Relaxed structures: ZnSnBr6

In a sheet of ZnSnBr6, every Zn atom was replaced by Mg, Cd or Hg. Each began in the structure of ZnSnBr6, and the atoms and the in-plane lattice relaxed within its symmetry.

A sheet of MgSnBr6, relaxed in PBE (GPAW):
8
Lattice="-3.4045 -5.8967 0 6.809 0 0 0 0 16.048" pbc="T T F"
Br 0.968 -5.87 6.483
Br -2.163 -3.8 6.483
Br 1.195 -2.123 6.483
Sn 0 -3.931 8.024
Mg 3.404 -1.966 8.024
Br -0.968 -5.87 9.565
Br 2.163 -3.8 9.565
Br -1.195 -2.123 9.565

A sheet of CdSnBr6, relaxed in PBE (GPAW):
8
Lattice="-3.4835 -6.0335 0 6.9669 0 0 0 0 16.1806" pbc="T T F"
Br 1.002 -5.931 6.532
Br -2.154 -3.936 6.532
Br 1.152 -2.2 6.532
Sn 0 -4.022 8.09
Cd 3.483 -2.011 8.09
Br -1.002 -5.931 9.649
Br 2.154 -3.936 9.649
Br -1.152 -2.2 9.649

A sheet of HgSnBr6, relaxed in PBE (GPAW):
8
Lattice="-3.5217 -6.0997 0 7.0433 0 0 0 0 16.2209" pbc="T T F"
Br 1.016 -5.963 6.545
Br -2.15 -3.998 6.545
Br 1.134 -2.239 6.545
Sn 0 -4.066 8.11
Hg 3.522 -2.033 8.11
Br -1.016 -5.963 9.676
Br 2.15 -3.998 9.676
Br -1.134 -2.239 9.676

A sheet of CdSnBr6, held on the lattice of ZnSnBr6, relaxed in PBE (GPAW):
8
Lattice="-3.3684 -5.8342 0 6.7367 0 0 0 0 16.0453" pbc="T T F"
Br 1.043 -5.743 6.44
Br -2.127 -3.866 6.44
Br 1.084 -2.06 6.44
Sn 0 -3.889 8.022
Cd 3.368 -1.945 8.022
Br -1.043 -5.743 9.604
Br 2.127 -3.866 9.604
Br -1.084 -2.06 9.604
